Relaxed structures: CuGaSe2

In CuGaSe2, every Se atom was replaced by S or Te. Each began in the structure of CuGaSe2, and the atoms and the lattice relaxed within its symmetry.

CuGaS2 (I-42d), relaxed in PBE (GPAW):
{"group": "I-42d", "cell": {"a": 5.395, "c": 10.691}, "sites": [["Cu", "4a", 0, 0, 0], ["Ga", "4b", 0, 0, 0.5], ["S", "8d", 0.2469, 0.75, 0.125]]}

CuGaS2 (I-42d), held on the lattice of CuGaSe2, relaxed in PBE (GPAW):
{"group": "I-42d", "cell": {"a": 5.688, "c": 11.289}, "sites": [["Cu", "4a", 0, 0, 0], ["Ga", "4b", 0, 0, 0.5], ["S", "8d", 0.2462, 0.75, 0.625]]}
